Relaxed structures: Ti

In pure Ti, every Ti atom was replaced by Fe, Nb, Mo or Ta. Each began in the structure of Ti, and the atoms and the lattice relaxed within its symmetry.

Ti (Fm-3m), relaxed in revTPSS (VASP):
{"group": "Fm-3m", "cell": {"a": 4.076}, "sites": [["Ti", "4a", 0, 0, 0]]}

Ti (Fm-3m), relaxed in BLYP (SIESTA):
{"group": "Fm-3m", "cell": {"a": 4.144}, "sites": [["Ti", "4a", 0, 0, 0]]}

Fe (Fm-3m), spin-polarized, not the ground state, relaxed in AM05 (VASP) (doubtful):
{"group": "Fm-3m", "cell": {"a": 3.397}, "sites": [["Fe", "4a", 0, 0, 0]]}

Nb (Fm-3m), unstable to distortion according to a learned potential, relaxed in AM05 (VASP):
{"group": "Fm-3m", "cell": {"a": 4.183}, "sites": [["Nb", "4a", 0, 0, 0]]}

Mo (Fm-3m), unstable to distortion according to a learned potential, relaxed in AM05 (VASP):
{"group": "Fm-3m", "cell": {"a": 3.954}, "sites": [["Mo", "4a", 0, 0, 0]]}

Ta (Fm-3m), unstable to distortion according to a learned potential, relaxed in revTPSS (VASP):
{"group": "Fm-3m", "cell": {"a": 4.184}, "sites": [["Ta", "4a", 0, 0, 0]]}

Ta (Fm-3m), unstable to distortion according to a learned potential, relaxed in BLYP (SIESTA):
{"group": "Fm-3m", "cell": {"a": 4.252}, "sites": [["Ta", "4a", 0, 0, 0]]}
